Relaxed structures from a DFT study of Co on Mg's site in MgO (Fm-3m)

They can include metastable forms and reference structures, such as a clean host or a free molecule. Learned potentials proposed many of the starting structures, and made any amorphous part.

A periodic cell (CoMg38O39, charge +1), relaxed in r2SCAN:
78
Lattice="-6.306 4.204 6.306 -6.306 -6.306 4.204 6.306 4.204 6.306" pbc="T T T"
O 0.001 -0.003 1.98
O -2.097 -2.101 2.093
Mg -2.099 -0.003 2.095
Mg -4.205 -4.208 4.2
O -4.215 -2.11 4.203
Mg -2.105 -2.106 4.194
Mg -4.199 0.003 4.197
O -2.088 -0.004 4.193
Mg 0.001 -0.003 4.229
O -4.206 2.104 4.203
Mg -2.104 2.099 4.197
O 0.001 2.083 4.194
Mg 2.106 2.1 4.197
Mg -6.305 -4.212 6.3
O -4.207 -4.21 6.298
O -6.305 -2.121 6.291
Mg -4.2 -2.109 6.304
O -2.089 -2.101 6.308
Mg -6.305 -0.028 6.302
O -4.215 0.005 6.299
Mg -2.105 0.001 6.306
O 0.001 -0.012 6.318
Mg -4.204 2.102 6.301
O -2.109 2.112 6.302
Mg 0.001 2.098 6.308
O 2.111 2.112 6.302
O -6.305 2.213 6.301
O -4.318 4.202 6.301
Mg 2.075 4.202 6.302
O -8.415 -2.104 8.415
Mg -6.305 -2.11 8.4
O -4.195 -2.104 8.416
Mg -2.1 -2.103 8.405
Mg -8.41 0 8.403
O -6.305 0.004 8.387
Mg -4.2 0.001 8.403
O -2.098 -0.005 8.407
Mg 0.001 -0.003 8.409
Mg -6.304 2.102 8.399
O -4.206 2.104 8.4
Mg -2.103 2.098 8.405
O 0.001 2.095 8.421
Mg 2.106 2.098 8.404
Mg -4.205 4.201 8.402
O -2.109 4.203 8.392
Mg 0.001 4.208 8.407
O 2.111 4.202 8.392
Mg -8.38 -2.104 10.506
O -6.305 -2.104 10.506
O -1.984 -2.104 10.505
O 0.001 -0.119 10.505
O -8.415 -0.013 10.506
Mg -6.305 0.001 10.5
O -4.195 -0.014 10.505
Mg -2.099 -0.004 10.506
O -6.305 2.11 10.489
Mg -4.199 2.097 10.501
O -2.089 2.094 10.509
Mg 0.001 2.13 10.506
O -4.216 4.2 10.499
Mg -2.105 4.208 10.503
O 0.001 4.219 10.516
O -2.098 6.308 10.509
Mg 0.001 6.309 10.507
Mg -8.411 -0.001 12.61
O -6.305 0.015 12.613
Mg -4.2 -0.002 12.61
O -2.097 -0.006 12.604
Mg -6.305 2.101 12.581
O -4.215 2.103 12.614
Mg -2.104 2.095 12.61
Mg -4.199 4.205 12.613
O -2.089 4.209 12.604
Mg -2.1 6.306 12.607
Mg -4.204 2.101 14.711
O -4.206 4.199 14.713
O -6.304 2.1 14.823
Co -6.304 2.1 16.811

A periodic cell (CoMg38O39, charge +1, atomic moments summing to 2 μB), relaxed in r2SCAN:
78
Lattice="-6.306 4.204 6.306 -6.306 -6.306 4.204 6.306 4.204 6.306" pbc="T T T"
O -2.097 -2.101 2.091
Mg -2.092 -0.003 2.124
O 0.001 -0.001 2.102
Mg -4.201 -4.193 4.199
O -4.215 -2.107 4.199
Mg -2.103 -2.105 4.195
Mg -4.199 0.001 4.198
O -2.098 -0.002 4.207
Mg 0.001 0 4.234
O -4.207 2.104 4.204
Mg -2.102 2.099 4.202
O 0.001 2.1 4.21
Mg 2.105 2.099 4.202
Mg -6.305 -4.211 6.323
O -4.207 -4.21 6.297
O -6.305 -2.117 6.295
Mg -4.199 -2.106 6.303
O -2.098 -2.104 6.294
Mg -6.305 -0.024 6.302
O -4.215 0.002 6.302
Mg -2.104 -0.001 6.306
O 0.001 -0.001 6.309
Mg -4.201 2.088 6.302
O -2.113 2.115 6.304
Mg 0.001 2.099 6.309
O 2.116 2.116 6.305
O -6.305 2.186 6.3
O -8.423 -2.104 8.418
Mg -6.305 -2.105 8.403
O -4.187 -2.104 8.418
Mg -2.092 -2.103 8.377
Mg -8.411 -0.002 8.404
O -6.305 0.005 8.39
Mg -4.199 -0.002 8.404
O -2.097 -0.005 8.409
Mg 0.001 -0.006 8.389
Mg -6.305 2.104 8.419
O -4.208 2.103 8.398
Mg -2.105 2.1 8.403
O 0.001 2.094 8.417
Mg 2.106 2.1 8.403
Mg -4.212 4.201 8.43
O -2.117 4.203 8.389
Mg 0.001 4.203 8.404
O 2.119 4.203 8.389
O -10.633 -2.104 10.506
Mg -8.368 -2.104 10.505
O -6.305 -2.104 10.506
Mg -4.243 -2.104 10.505
O -1.978 -2.104 10.506
O 0.001 -0.088 10.507
O -8.42 -0.017 10.502
Mg -6.305 -0.001 10.499
O -4.191 -0.017 10.502
Mg -2.103 0.011 10.505
O -6.305 2.099 10.499
Mg -4.2 2.099 10.501
O -2.088 2.097 10.505
Mg 0.002 2.123 10.505
O -4.206 4.202 10.513
Mg -2.105 4.205 10.504
O 0.001 4.216 10.511
O -2.097 6.308 10.51
Mg 0.001 6.309 10.484
Mg -8.409 -0.001 12.606
O -6.305 -0.001 12.598
Mg -4.201 -0.001 12.606
O -2.096 -0.006 12.603
Mg -6.305 2.098 12.574
O -4.205 2.1 12.6
Mg -2.105 2.098 12.609
Mg -4.2 4.203 12.612
O -2.089 4.206 12.608
Mg -2.103 6.292 12.607
O -6.305 2.1 14.706
Mg -4.212 2.101 14.683
O -4.207 4.199 14.716
Co -6.305 2.1 16.812

A periodic cell (CoMg38O39, charge +1, atomic moments summing to 3.9 μB), relaxed in r2SCAN:
78
Lattice="-6.306 4.204 6.306 -6.306 -6.306 4.204 6.306 4.204 6.306" pbc="T T T"
O -2.097 -2.098 2.091
Mg -2.103 -0.002 2.121
O 0.001 -0.002 2.074
Mg -4.201 -4.182 4.199
O -4.207 -2.103 4.199
Mg -2.101 -2.105 4.198
Mg -4.203 -0.001 4.199
O -2.097 -0.002 4.201
Mg 0.001 -0.001 4.221
O -4.207 2.107 4.205
Mg -2.101 2.101 4.202
O 0.001 2.095 4.202
Mg 2.104 2.101 4.202
Mg -6.305 -4.201 6.31
O -4.207 -4.212 6.296
O -6.305 -2.11 6.301
Mg -4.203 -2.105 6.303
O -2.097 -2.104 6.3
Mg -6.305 -0.023 6.303
O -4.207 -0.003 6.302
Mg -2.102 -0.001 6.303
O 0.001 -0.002 6.308
O -6.305 2.124 6.301
Mg -4.201 2.076 6.302
O -2.113 2.112 6.304
Mg 0.001 2.101 6.305
O 2.116 2.112 6.304
O 4.316 4.202 6.302
O -8.42 -2.106 8.415
Mg -6.305 -2.107 8.404
O -4.19 -2.106 8.415
Mg -2.103 -2.104 8.38
Mg -8.407 -0.004 8.405
O -6.305 -0.004 8.398
Mg -4.202 -0.004 8.405
O -2.096 -0.008 8.41
Mg 0.001 0.007 8.399
Mg -6.305 2.092 8.408
O -4.208 2.106 8.397
Mg -2.102 2.103 8.403
O 0.001 2.102 8.409
Mg 2.103 2.103 8.403
Mg -4.201 4.202 8.427
O -2.113 4.205 8.392
Mg 0.001 4.206 8.403
O 2.116 4.205 8.392
O -10.62 -2.103 10.506
Mg -8.38 -2.104 10.506
O -6.305 -2.104 10.506
Mg -4.23 -2.104 10.506
O -8.42 -0.013 10.503
Mg -6.305 -0.003 10.502
O -4.191 -0.014 10.503
Mg -2.103 0.022 10.505
O 0.001 -0.026 10.506
O -6.305 2.1 10.499
Mg -4.202 2.099 10.504
O -2.097 2.101 10.505
Mg 0.001 2.122 10.504
O -4.207 4.202 10.507
Mg -2.101 4.204 10.505
O 0.001 4.209 10.506
O -2.097 6.311 10.511
Mg 0.001 6.3 10.497
Mg -8.408 -0.003 12.605
O -6.305 0.003 12.605
Mg -4.202 -0.003 12.605
O -2.097 -0.008 12.602
Mg -6.305 2.099 12.586
O -4.207 2.1 12.606
Mg -2.101 2.099 12.608
Mg -4.203 4.203 12.609
O -2.097 4.201 12.608
Mg -2.103 6.28 12.607
O -6.305 2.101 14.733
Mg -4.201 2.1 14.686
O -4.207 4.196 14.716
Co -6.305 2.1 16.812

A periodic cell (CoMg38O39, charge +3, atomic moments summing to 1.9 μB), relaxed in r2SCAN:
78
Lattice="-6.306 4.204 6.306 -6.306 -6.306 4.204 6.306 4.204 6.306" pbc="T T T"
O 0.001 0 1.912
O -2.09 -2.095 2.087
Mg -2.123 -0.003 2.119
Mg -4.176 -4.186 4.196
O -4.222 -2.113 4.202
Mg -2.106 -2.104 4.195
Mg -4.197 0.005 4.2
O -2.084 -0.003 4.192
O -4.211 2.112 4.212
Mg -2.099 2.099 4.203
O 0.001 2.073 4.193
Mg 2.101 2.099 4.204
Mg 0.001 0 4.268
Mg -6.306 -4.193 6.328
O -4.212 -4.219 6.289
O -6.305 -2.136 6.28
Mg -4.198 -2.11 6.301
O -2.084 -2.103 6.309
Mg -6.305 -0.074 6.306
O -4.223 0.007 6.299
Mg -2.107 -0.001 6.307
O 0.001 -0.021 6.329
Mg -4.176 2.08 6.306
O -2.109 2.117 6.305
Mg 0.001 2.098 6.311
O 2.111 2.117 6.306
O -6.306 2.304 6.298
O 4.388 4.201 6.302
O -8.415 -2.108 8.418
Mg -6.305 -2.113 8.402
O -4.195 -2.108 8.418
Mg -2.123 -2.1 8.383
Mg -8.405 -0.004 8.402
O -6.305 0.007 8.375
Mg -4.203 -0.003 8.403
O -2.09 -0.01 8.414
Mg 0 0.018 8.384
Mg -6.304 2.08 8.423
O -4.214 2.109 8.393
Mg -2.101 2.101 8.405
O 0 2.092 8.433
Mg 2.101 2.102 8.405
Mg -4.18 4.199 8.424
O -2.109 4.207 8.389
Mg 0.001 4.212 8.406
O 2.111 4.206 8.389
O -10.691 -2.103 10.505
Mg -8.339 -2.104 10.505
O -6.305 -2.104 10.506
Mg -4.27 -2.104 10.506
O 0.002 -0.207 10.509
O -8.415 -0.018 10.501
Mg -6.305 0 10.496
O -4.196 -0.019 10.502
Mg -2.129 0.018 10.501
O -6.305 2.119 10.478
Mg -4.197 2.1 10.5
O -2.081 2.091 10.508
Mg 0.001 2.173 10.502
O -4.22 4.201 10.498
Mg -2.107 4.209 10.505
O 0.001 4.234 10.527
O -2.092 6.317 10.518
Mg 0.002 6.291 10.479
Mg -6.305 2.098 12.54
Mg -8.405 -0.001 12.604
O -6.305 0.025 12.614
Mg -4.204 -0.001 12.604
O -2.092 -0.014 12.594
O -4.22 2.101 12.615
Mg -2.107 2.094 12.607
Mg -4.198 4.202 12.612
O -2.082 4.212 12.605
Mg -2.129 6.284 12.611
Co 0.002 8.406 12.608
Mg -4.18 2.102 14.688
O -4.214 4.193 14.72
O -6.304 2.098 14.894

A periodic cell (CoMg38O39, charge +3, atomic moments summing to 3.8 μB), relaxed in r2SCAN:
78
Lattice="-6.306 4.204 6.306 -6.306 -6.306 4.204 6.306 4.204 6.306" pbc="T T T"
O 0.001 -0.004 1.958
O -2.095 -2.095 2.085
Mg -2.136 -0.003 2.113
Mg -4.158 -4.199 4.198
O -4.225 -2.117 4.204
Mg -2.101 -2.102 4.196
Mg -4.199 0.012 4.2
O -2.092 -0.005 4.191
O -4.21 2.115 4.212
Mg -2.097 2.096 4.2
O 0.002 2.076 4.195
Mg 2.099 2.096 4.2
Mg 0 -0.004 4.253
Mg -6.305 -4.204 6.333
O -4.21 -4.22 6.289
O -6.305 -2.14 6.276
Mg -4.198 -2.117 6.301
O -2.091 -2.101 6.309
Mg -6.305 -0.085 6.307
O -4.226 0.012 6.297
Mg -2.103 -0.003 6.305
O 0.002 -0.018 6.321
Mg -4.155 2.093 6.303
O -2.095 2.106 6.306
Mg 0.001 2.096 6.309
O 2.097 2.106 6.306
O -6.305 2.315 6.299
Mg -2.055 4.202 6.302
O 0.001 4.202 6.302
O -8.402 -2.107 8.408
Mg -6.306 -2.116 8.406
O -4.21 -2.108 8.408
Mg -2.137 -2.102 8.387
Mg -8.4 0 8.399
O -6.303 0.008 8.371
Mg -4.206 0 8.399
O -2.092 -0.012 8.416
Mg 0.003 0.011 8.374
Mg -6.306 2.087 8.432
O -4.211 2.11 8.391
Mg -2.097 2.098 8.408
O 0 2.09 8.437
Mg 2.096 2.098 8.408
Mg -4.168 4.2 8.419
O -2.095 4.206 8.399
Mg 0.001 4.215 8.402
O 2.097 4.205 8.399
O -10.563 -2.104 10.505
Mg -4.249 -2.103 10.506
O -2.047 -2.104 10.505
O 0 -0.216 10.507
O -8.403 -0.008 10.502
Mg -6.306 0.002 10.499
O -4.21 -0.008 10.502
Mg -2.15 0.005 10.504
O -6.304 2.116 10.485
Mg -4.199 2.102 10.502
O -2.076 2.086 10.51
Mg 0.002 2.184 10.501
O -4.213 4.2 10.497
Mg -2.106 4.215 10.507
O 0 4.239 10.532
O -2.093 6.318 10.518
Mg 0.002 6.302 10.474
Mg -8.402 0.002 12.607
O -6.304 0.022 12.613
Mg -4.206 0.002 12.607
O -2.093 -0.016 12.595
Mg -6.305 2.102 12.553
O -4.213 2.103 12.615
Mg -2.106 2.087 12.607
Mg -4.201 4.2 12.611
O -2.077 4.216 12.604
Mg -2.148 6.298 12.609
Mg -4.169 2.102 14.693
O -4.208 4.193 14.722
O -6.306 2.102 14.849
Co -6.306 2.101 16.812

A periodic cell (CoMg38O39, charge -1, atomic moments summing to 2 μB), relaxed in r2SCAN:
78
Lattice="-6.306 4.204 6.306 -6.306 -6.306 4.204 6.306 4.204 6.306" pbc="T T T"
O -2.1 -2.104 2.097
Mg -2.073 -0.001 2.068
O 0.001 -0.002 2.197
Mg -4.231 -4.236 4.199
O -4.198 -2.098 4.197
Mg -2.105 -2.101 4.195
Mg -4.2 0.003 4.202
O -2.108 0.001 4.206
Mg 0.001 0.002 4.216
O -4.203 2.101 4.2
Mg -2.101 2.1 4.202
O 0.001 2.11 4.207
Mg 2.103 2.1 4.201
Mg -6.306 -4.236 6.271
O -4.204 -4.207 6.301
O -6.305 -2.101 6.304
Mg -4.2 -2.109 6.299
O -2.108 -2.107 6.295
Mg -6.305 -0.019 6.306
O -4.197 -0.008 6.304
Mg -2.105 -0.005 6.306
O 0.001 0.002 6.298
O -6.305 2 6.303
Mg -4.231 2.129 6.303
O -2.094 2.092 6.304
Mg 0.001 2.093 6.307
O 2.097 2.092 6.304
O -4.1 4.202 6.301
Mg 2.084 4.202 6.302
O -8.399 -2.107 8.396
Mg -6.304 -2.11 8.396
O -4.209 -2.106 8.396
Mg -2.073 -2.105 8.433
Mg -8.407 -0.004 8.403
O -6.306 -0.009 8.412
Mg -4.204 -0.004 8.403
O -2.102 -0.002 8.404
Mg 0 -0.032 8.433
Mg -6.305 2.13 8.374
O -4.202 2.101 8.403
Mg -2.1 2.102 8.404
O 0.001 2.108 8.395
Mg 2.103 2.102 8.404
Mg -4.231 4.203 8.374
O -2.093 4.205 8.411
Mg 0.002 4.208 8.411
O 2.096 4.205 8.412
Mg -8.389 -2.104 10.506
O -6.306 -2.104 10.506
O -2.204 -2.103 10.505
O -8.399 0.006 10.503
Mg -6.304 0.006 10.5
O -4.208 0.006 10.503
Mg -2.071 -0.031 10.505
O 0.002 0.098 10.504
O -6.306 2.097 10.509
Mg -4.201 2.103 10.501
O -2.109 2.106 10.503
Mg 0 2.118 10.501
O -4.196 4.205 10.512
Mg -2.103 4.207 10.508
O 0.001 4.2 10.503
O -2.101 6.306 10.506
Mg 0.001 6.334 10.536
Mg -8.408 -0.002 12.606
O -6.306 -0.011 12.6
Mg -4.204 -0.001 12.606
O -2.102 -0.004 12.608
Mg -6.304 2.096 12.591
O -4.195 2.097 12.601
Mg -2.103 2.095 12.605
Mg -4.2 4.199 12.612
O -2.107 4.196 12.61
Mg -2.073 6.334 12.608
O -6.304 2.099 14.61
Mg -4.23 2.099 14.739
O -4.204 4.202 14.71
Co -6.305 2.1 16.812

A periodic cell (CoMg38O39, atomic moments summing to 3 μB), relaxed in r2SCAN:
78
Lattice="-6.306 4.204 6.306 -6.306 -6.306 4.204 6.306 4.204 6.306" pbc="T T T"
O -2.103 -2.103 2.097
Mg -2.103 -0.006 2.1
O 0.003 -0.002 2.108
Mg -4.216 -4.202 4.197
O -4.199 -2.096 4.199
Mg -2.102 -2.104 4.197
Mg -4.202 0.004 4.201
O -2.099 -0.001 4.201
Mg 0.001 -0.001 4.21
O -4.203 2.108 4.2
Mg -2.1 2.099 4.201
O 0.001 2.098 4.197
Mg 2.102 2.099 4.198
Mg -6.305 -4.206 6.289
O -4.203 -4.212 6.298
O -6.305 -2.106 6.303
Mg -4.202 -2.109 6.301
O -2.099 -2.104 6.299
Mg -6.305 -0.025 6.304
O -4.2 -0.01 6.302
Mg -2.103 -0.001 6.303
O 0 -0.003 6.306
O -6.303 2.034 6.301
Mg -4.213 2.096 6.302
O -2.102 2.101 6.303
Mg 0.002 2.098 6.302
O 2.106 2.1 6.301
O -4.192 4.202 6.303
O 0.001 4.202 6.302
Mg 2.092 4.202 6.302
O -8.407 -2.107 8.404
Mg -6.306 -2.109 8.402
O -4.205 -2.107 8.405
Mg -2.105 -2.103 8.4
Mg -8.404 -0.003 8.403
O -6.303 -0.01 8.408
Mg -4.202 -0.003 8.402
O -2.098 -0.005 8.405
Mg 0.004 0.002 8.416
Mg -6.308 2.096 8.391
O -4.206 2.103 8.402
Mg -2.102 2.101 8.405
O -0.001 2.109 8.399
Mg 2.1 2.101 8.404
Mg -4.198 4.201 8.408
O -2.098 4.205 8.402
Mg 0.002 4.207 8.406
O 2.103 4.205 8.403
Mg -8.396 -2.103 10.505
O -2.112 -2.103 10.504
O -8.411 -0.002 10.506
Mg -6.306 0 10.505
O -4.203 -0.003 10.504
Mg -2.091 0.003 10.505
O -0.001 0.064 10.505
O -6.304 2.102 10.501
Mg -4.201 2.1 10.504
O -2.104 2.108 10.505
Mg 0.002 2.123 10.503
O -4.205 4.202 10.508
Mg -2.102 4.207 10.506
O 0.001 4.205 10.504
O -2.1 6.31 10.508
Mg 0.001 6.304 10.518
Mg -8.406 -0.001 12.608
O -6.305 0.001 12.61
Mg -4.204 -0.001 12.606
O -2.101 -0.01 12.607
Mg -6.305 2.1 12.597
O -4.205 2.099 12.606
Mg -2.101 2.094 12.606
Mg -4.202 4.202 12.61
O -2.105 4.194 12.608
Mg -2.088 6.3 12.61
Co 0.001 8.406 12.608
O -6.307 2.101 14.7
Mg -4.201 2.104 14.708
O -4.201 4.201 14.71

A periodic cell (CoMg38O39, charge +2, atomic moments summing to 1 μB), relaxed in r2SCAN:
78
Lattice="-6.306 4.204 6.306 -6.306 -6.306 4.204 6.306 4.204 6.306" pbc="T T T"
O -0.002 0 1.907
O -2.098 -2.096 2.089
Mg -2.125 -0.003 2.113
Mg -4.201 -4.186 4.193
O -4.222 -2.111 4.196
Mg -2.112 -2.106 4.19
Mg -4.203 0 4.198
O -2.085 -0.004 4.186
O -4.212 2.106 4.203
Mg -2.105 2.099 4.195
O -0.001 2.077 4.187
Mg 2.103 2.098 4.193
Mg -0.004 0.002 4.261
Mg -6.312 -4.189 6.302
O -4.216 -4.217 6.288
O -6.308 -2.124 6.283
Mg -4.201 -2.109 6.296
O -2.084 -2.105 6.308
Mg -6.308 -0.061 6.303
O -4.219 0.003 6.297
Mg -2.11 -0.004 6.305
O -0.001 -0.021 6.324
Mg -4.201 2.079 6.298
O -2.117 2.114 6.298
Mg -0.003 2.096 6.306
O 2.11 2.114 6.296
O -6.31 2.216 6.298
O -8.423 -2.109 8.417
Mg -6.309 -2.111 8.395
O -4.196 -2.111 8.417
Mg -2.127 -2.106 8.379
Mg -8.414 -0.005 8.399
O -6.309 0.002 8.382
Mg -4.205 -0.006 8.401
O -2.098 -0.011 8.406
Mg -0.004 0.015 8.398
Mg -6.309 2.08 8.401
O -4.214 2.107 8.391
Mg -2.107 2.102 8.399
O -0.003 2.094 8.417
Mg 2.102 2.097 8.398
Mg -4.185 4.2 8.419
O -2.116 4.207 8.38
Mg -0.002 4.206 8.403
O 2.111 4.203 8.383
O -10.702 -2.104 10.501
Mg -8.348 -2.106 10.501
O -6.31 -2.105 10.501
Mg -4.271 -2.105 10.502
O -1.923 -2.106 10.501
O -0.002 -0.128 10.501
O -8.422 -0.02 10.501
Mg -6.308 0 10.494
O -4.194 -0.018 10.501
Mg -2.11 0.016 10.5
O -6.31 2.117 10.475
Mg -4.202 2.099 10.492
O -2.093 2.092 10.502
Mg -0.004 2.152 10.496
O -4.229 4.201 10.492
Mg -2.111 4.203 10.501
O -0.004 4.217 10.515
O -2.097 6.31 10.511
Mg -0.002 6.283 10.496
Mg -6.309 2.094 12.538
Mg -8.415 -0.002 12.605
O -6.311 0.018 12.612
Mg -4.208 -0.004 12.605
O -2.102 -0.012 12.596
O -4.228 2.099 12.611
Mg -2.109 2.094 12.602
Mg -4.2 4.201 12.611
O -2.09 4.205 12.601
Mg -2.112 6.281 12.607
Co -0.005 8.401 12.604
Mg -4.186 2.097 14.685
O -4.215 4.189 14.711
O -6.31 2.095 14.893

A periodic cell (CoMg38O39, charge +2, atomic moments summing to 2.9 μB), relaxed in r2SCAN:
78
Lattice="-6.306 4.204 6.306 -6.306 -6.306 4.204 6.306 4.204 6.306" pbc="T T T"
O -0.003 0.005 1.941
O -2.088 -2.095 2.086
Mg -2.151 -0.005 2.104
Mg -4.156 -4.208 4.201
O -4.224 -2.12 4.203
Mg -2.104 -2.103 4.193
Mg -4.198 0.006 4.201
O -2.085 -0.005 4.187
O -4.215 2.114 4.21
Mg -2.099 2.098 4.2
O 0 2.07 4.195
Mg 2.099 2.099 4.201
Mg 0.001 -0.001 4.263
Mg -6.303 -4.189 6.333
O -4.211 -4.22 6.294
O -6.306 -2.133 6.277
Mg -4.199 -2.112 6.301
O -2.086 -2.1 6.316
Mg -6.305 -0.072 6.301
O -4.225 0.015 6.297
Mg -2.106 -0.002 6.309
O 0.001 -0.025 6.327
Mg -4.156 2.104 6.304
O -2.088 2.102 6.304
Mg 0.002 2.097 6.314
O 2.091 2.1 6.305
O -6.305 2.284 6.295
O 0.001 4.202 6.302
Mg 2.063 4.201 6.302
O 4.234 4.201 6.306
O -8.393 -2.106 8.403
Mg -6.303 -2.116 8.403
O -4.213 -2.105 8.404
Mg -2.145 -2.101 8.402
Mg -8.407 -0.001 8.402
O -6.305 0.01 8.366
Mg -4.203 0.001 8.402
O -2.091 -0.012 8.414
Mg -0.002 0.015 8.384
Mg -6.302 2.083 8.423
O -4.213 2.11 8.394
Mg -2.101 2.097 8.405
O 0.001 2.088 8.441
Mg 2.103 2.099 8.405
Mg -4.158 4.199 8.405
O -2.091 4.203 8.403
Mg 0 4.214 8.405
O 2.09 4.204 8.404
O -10.538 -2.103 10.501
Mg -8.367 -2.103 10.505
O 0.001 -0.185 10.512
O -8.395 -0.002 10.502
Mg -6.305 0.001 10.493
O -4.215 -0.004 10.503
Mg -2.148 -0.005 10.503
O -6.305 2.123 10.48
Mg -4.198 2.1 10.498
O -2.079 2.084 10.51
Mg 0.001 2.171 10.506
O -4.218 4.199 10.491
Mg -2.105 4.21 10.507
O 0.002 4.232 10.531
O -2.093 6.318 10.514
Mg -0.001 6.288 10.474
Mg -6.306 2.099 12.543
Mg -8.403 0 12.607
O -6.304 0.028 12.612
Mg -4.205 0 12.607
O -2.089 -0.016 12.597
O -4.22 2.103 12.62
Mg -2.107 2.092 12.606
Mg -4.2 4.201 12.614
O -2.08 4.218 12.604
Mg -2.148 6.306 12.606
Mg -4.153 2.103 14.704
O -4.216 4.193 14.721
O -6.3 2.093 14.866
Co -6.305 2.101 16.812

A periodic cell (CoMg79O80, charge +1), relaxed in r2SCAN:
160
Lattice="-4.204 8.408 8.408 -8.408 8.408 -4.204 -4.204 -8.408 8.408" pbc="T T T"
O -8.406 8.408 -2.211
O -4.204 4.204 -2.102
Mg -8.406 6.306 -2.103
O -6.31 6.311 -2.11
Co 0 0.001 0
O -4.192 2.088 0.001
Mg -2.102 2.102 0.002
Mg -8.408 4.205 -0.001
O -6.306 4.205 -0.002
Mg -4.203 4.203 -0.001
Mg -10.509 6.305 0.002
O -8.406 6.319 -0.012
Mg -6.303 6.305 -0.003
O -10.487 8.408 -0.01
Mg -8.402 8.408 0.033
Mg -10.509 10.511 0.002
Mg -6.306 0 2.102
O -4.191 0 2.092
Mg -2.101 0 2.103
O -10.518 2.097 2.105
Mg -8.41 2.103 2.099
O -6.306 2.1 2.102
Mg -4.201 2.103 2.104
O -2.094 2.097 2.098
Mg -10.51 4.204 2.101
O -8.41 4.203 2.102
Mg -6.306 4.204 2.102
O -4.202 4.203 2.101
O -10.506 6.306 2.105
Mg -8.407 6.304 2.105
O -6.306 6.308 2.102
Mg -10.51 8.408 2.106
O -8.405 8.408 2.116
Mg -6.306 8.408 2.101
O -10.506 10.51 2.105
Mg -8.407 10.512 2.104
Mg -10.51 12.612 2.101
O -2.102 -4.204 4.204
Mg -6.303 -2.104 4.203
O -4.2 -2.103 4.204
O -10.619 0 4.202
Mg -8.376 0 4.198
O -6.292 0 4.201
Mg -4.192 0 4.205
Mg -10.51 2.102 4.202
O -8.419 2.088 4.201
Mg -6.303 2.104 4.203
O -4.2 2.102 4.204
O -10.522 4.192 4.204
Mg -8.409 4.203 4.204
O -6.305 4.204 4.206
Mg -4.204 4.205 4.204
O -2.102 4.204 4.204
Mg -10.51 6.308 4.208
O -8.408 6.305 4.207
Mg -6.308 6.305 4.206
O -4.206 6.319 4.215
O -10.508 8.408 4.208
Mg -8.409 8.408 4.216
O -6.296 8.408 4.216
Mg -10.51 10.508 4.208
O -8.408 10.51 4.207
O -10.523 12.624 4.204
Mg -6.306 -4.204 6.306
O -4.204 -4.217 6.318
Mg -8.406 -2.103 6.305
O -6.303 -2.102 6.302
Mg -4.2 -2.101 6.306
Mg -10.508 0 6.304
O -8.417 0 6.283
Mg -6.301 0 6.306
O -4.2 -0.001 6.303
Mg -12.61 2.103 6.305
O -10.513 2.097 6.298
Mg -8.406 2.103 6.304
O -6.303 2.102 6.302
Mg -4.2 2.099 6.305
O -12.612 4.192 6.293
Mg -10.509 4.204 6.306
O -8.408 4.204 6.306
Mg -6.307 4.203 6.306
O -4.204 4.215 6.318
Mg -12.616 6.308 6.306
O -10.513 6.306 6.309
Mg -8.41 6.305 6.307
O -6.302 6.31 6.313
Mg -4.206 6.305 6.306
O -12.616 8.409 6.308
Mg -10.514 8.408 6.306
O -8.398 8.408 6.328
Mg -6.308 8.408 6.306
Mg -12.616 10.508 6.306
O -10.513 10.51 6.309
Mg -8.41 10.511 6.307
O -12.612 12.624 6.293
Mg -10.51 12.612 6.306
O -4.204 -6.416 8.407
O -6.293 -4.216 8.408
Mg -4.204 -4.174 8.408
O -8.407 -2.102 8.404
Mg -6.306 -2.1 8.404
O -4.204 -2.096 8.408
O -10.519 0 8.395
Mg -8.406 0 8.396
O -6.308 0 8.403
Mg -4.204 0 8.408
O -12.61 2.088 8.396
Mg -10.507 2.103 8.405
O -8.408 2.102 8.404
Mg -6.306 2.1 8.404
O -4.204 2.097 8.408
Mg -12.612 4.203 8.407
O -10.511 4.204 8.406
Mg -8.407 4.205 8.407
O -6.293 4.216 8.408
Mg -4.204 4.175 8.408
O -12.615 6.306 8.407
Mg -10.513 6.304 8.409
O -8.396 6.319 8.41
Mg -6.306 6.305 8.409
O -4.204 6.416 8.408
Mg -12.624 8.408 8.406
O -10.524 8.408 8.411
Mg -8.441 8.408 8.413
O -6.197 8.407 8.409
O -12.615 10.51 8.407
Mg -10.513 10.512 8.409
Mg -6.306 -4.204 10.51
Mg -8.409 -2.104 10.507
O -6.309 -2.102 10.507
O -8.411 0 10.496
Mg -6.306 0 10.505
O -10.51 2.1 10.51
Mg -8.409 2.104 10.506
O -6.309 2.102 10.507
O -12.614 4.204 10.51
Mg -10.51 4.204 10.51
O -8.406 4.204 10.509
Mg -6.306 4.204 10.51
O -14.722 6.311 10.513
Mg -12.614 6.305 10.507
O -10.51 6.308 10.51
Mg -8.406 6.305 10.512
O -6.299 6.311 10.506
Mg -14.715 8.408 10.507
O -12.624 8.408 10.519
Mg -6.307 -2.103 12.61
Mg -8.413 0 12.58
O -6.328 0 12.621
Mg -10.512 2.102 12.614
O -8.41 2.088 12.623
Mg -6.307 2.103 12.61
Mg -12.613 4.205 12.612
O -10.509 4.203 12.614
Mg -8.408 4.203 12.613
Mg -14.714 6.305 12.61
O -12.623 6.319 12.61
O -10.506 2.097 14.721
Mg -8.41 2.102 14.714
O -8.41 -0.001 14.823
